Computed properties of ZrNb5CN5 (P4mm)

The starting structure is that of NbN (Fm-3m), with 1/6 of the N replaced by C and 1/6 of the Nb replaced by Zr in one ordered arrangement.

VASP relaxed the cell in PBEsol, with PBE PAW potentials (C, N, Zr_sv, Nb_sv), a 520 eV cutoff, Gaussian smearing of 0.1 eV. A copy was also relaxed with the machine-learned potential MACE-MPA-0.

Computing times, on virtual CPUs of a shared server
Method | k-points | One run
PBEsol (VASP) | 10×10×3 | not given
r2SCAN (Quantum ESPRESSO) | 10×10×3 | 13 min on 4 CPUs
MACE-MPA-0 | n/a | under 1 s on 1 CPU
One run is the wall time to compute the 12-atom cell from scratch, at fixed geometry with those k-points, plus any analysis of its bands, orbitals and charges, which differs between methods.

A machine-learned potential finds that this structure, once disturbed, distorts and gains at least 12 meV per atom. The density of states is a broadened average over interpolated bands, and can be 20% or more from the value at the Fermi level itself. The formation energy's elemental references include diamond-cubic C. The k-mesh alone can make changes of about 3% in the density of states, so its trend here is hardly resolved.

{"space_group": "P4mm (No. 99)", "abc_angstrom": [3.126, 3.126, 13.287], "angles": [90, 90, 90], "sites": [["C", "1b", 0.5, 0.5, 0.165], ["N", "1a", 0, 0, 0.9976], ["N", "1a", 0, 0, 0.3312], ["N", "1b", 0.5, 0.5, 0.5008], ["N", "1a", 0, 0, 0.6662], ["N", "1b", 0.5, 0.5, 0.8386], ["Zr", "1a", 0, 0, 0.5001], ["Nb", "1a", 0, 0, 0.1668], ["Nb", "1b", 0.5, 0.5, 0.3256], ["Nb", "1b", 0.5, 0.5, 0.6741], ["Nb", "1a", 0, 0, 0.8284], ["Nb", "1b", 0.5, 0.5, 0.0056]]}

At 0 K, MACE-MPA-0 finds it unstable, with imaginary vibration in a supercell of 48 atoms (down to 51i cm⁻¹).

Property | Method and value
Formation energy (eV/atom) | PBEsol gives −1.247, MACE-MPA-0 gives −1.024
Volume per atom (Å³) | PBEsol gives 10.82, MACE-MPA-0 gives 11.36
Bulk modulus (GPa) | MACE-MPA-0 gives 292
Density of states within 0.4 eV of E_F (states/eV per atom) | PBEsol gives 0.45

It has no band gap in PBEsol, and the states at the Fermi level are mainly Nb d.